Crystal record: Mg4Cu4As3P (I4mm)

This crystal was built from MgCuAs (P4/nmm) by replacing 25% of the As by P in an ordered pattern.

How was it computed?
The geometry is from r2SCAN (our DFT code, 500 eV cutoff) under symmetry constraints. Values from the hybrid HSE06 (our DFT code), PBEsol (our DFT code) and the machine-learned potential MACE-MPA-0 follow a separate relaxation.

Computing times, on virtual CPUs of a shared AMD EPYC server
Method | k-points | One run
r2SCAN (our DFT code) | 6×6×6 | 75 s on 1 CPU
PBEsol (our DFT code) | 6×6×6 | 44 s on 1 CPU
r2SCAN (our DFT code, second run) | 6×6×6 | 52 s on 1 CPU
rMS-RPBEl (VASP) | 6×6×6 | not given
HSE06 (our DFT code) | 3×3×3 | 55 s on 2 CPUs
MACE-MPA-0 | n/a | under 1 s on 1 CPU
One run is the wall time to compute the 12-atom cell from scratch, at fixed geometry with those k-points, plus any analysis of its bands, orbitals and charges, which differs between methods. Semilocal runs correct the energies, forces and stresses of HSE06 (our DFT code) for a coarse k-mesh, and a single run's time leaves them out.

The formation energy's elemental references include orthorhombic P. The HSE06 k-mesh is coarse, which can put its gap about 0.05 eV off. The density of states is a broadened average over interpolated bands, and can be 20% or more from the value at the Fermi level itself.

Where are the atoms?
The crystal is tetragonal (I4mm). Its primitive cell in POSCAR format:
Mg4Cu4As3P
1.0
-3.9286 3.9286 0
-3.9286 -3.9286 0
3.9286 0 6.2391
Mg Cu P As
4 4 1 3
Direct
0.9157 0.9157 0.3315
0.4123 0.4123 0.3246
0.5891 0.0891 0.6781
0.0891 0.5891 0.6781
0.0045 0.0045 0.994
0.4895 0.4895 0.994
0.0045 0.4895 0.994
0.4895 0.0045 0.994
0.1269 0.1269 0.7539
0.6248 0.6248 0.7495
0.3771 0.8771 0.2541
0.8771 0.3771 0.2541

What does the calculation predict?
Property | Method and value
Band gap (eV) | r2SCAN gives 0.15, HSE06 gives 0.27, PBEsol gives 0.00
Formation energy (eV/atom) | r2SCAN gives −0.442, HSE06 gives −0.485, PBEsol gives −0.384, MACE-MPA-0 gives −0.368
Volume per atom (Å³) | r2SCAN gives 16.05, HSE06 gives 16.24, PBEsol gives 15.88, MACE-MPA-0 gives 16.35
Bulk modulus (GPa) | PBEsol gives 88, MACE-MPA-0 gives 86
Density of states within 0.4 eV of E_F (states/eV per atom) | PBEsol gives 0.08
Shear modulus (GPa) | PBEsol gives 38, MACE-MPA-0 gives 33

What is known of its stability?
At 0 K, r2SCAN finds no imaginary vibration at the zone centre.